Tetragonal Cr3Fe3Ga2C2 from first principles

The starting structure is that of Mn3GaN (Pm-3m), with N replaced by C and Mn replaced by equal parts of Cr and Fe in one ordered arrangement.

We optimised the atoms and lattice with plane-wave PBE in Quantum ESPRESSO, keeping the symmetry. We then ran r2SCAN (GPAW) on the result. For comparison we relaxed it with the machine-learned potential MACE-MPA-0.

Computing times, on virtual CPUs of a shared server
Method | k-points | One run
PBE (Quantum ESPRESSO) | 9×9×4 | 3.8 min on 16 CPUs
r2SCAN (GPAW) | 9×9×4 | not given
MACE-MPA-0 | n/a | under 1 s on 1 CPU
One run is the wall time to compute the 10-atom cell from scratch, at fixed geometry with those k-points, plus any analysis of its bands, orbitals and charges, which differs between methods.

The density of states is a broadened average over interpolated bands, and can be 20% or more from the value at the Fermi level itself. The formation energy's elemental references include diamond-cubic C. Bulk Cr3Fe3Ga2C2 was computed with parallel spins. At its relaxed geometry under PBE, one antiparallel start ends about 45 meV per magnetic atom higher, and no other order was tried.

Tetragonal, P-4m2 (No. 115), with a = 3.816 Å, c = 7.687 Å
C 2f (1/2, 1/2, 0.254)
Cr 2g (1/2, 0, 0.258), 1b (1/2, 1/2, 0)
Fe 2g (0, 1/2, 0.259), 1c (1/2, 1/2, 1/2)
Ga 1a (0, 0, 0), 1d (0, 0, 1/2)

Property | Method and value
Formation energy (eV/atom) | PBE gives −0.051, MACE-MPA-0 gives −0.058
Spin moment per atom (μB) | PBE gives 0.74, r2SCAN gives 1.14
Volume per atom (Å³) | PBE gives 11.20, MACE-MPA-0 gives 11.20
Bulk modulus (GPa) | MACE-MPA-0 gives 163
Density of states at E_F (states/eV per atom) | PBE gives 0.81, r2SCAN gives 0.77

It has no band gap in PBE, and the states at the Fermi level are mainly Cr d and Fe d.

At 0 K, MACE-MPA-0 finds no imaginary vibration in a supercell of 40 atoms.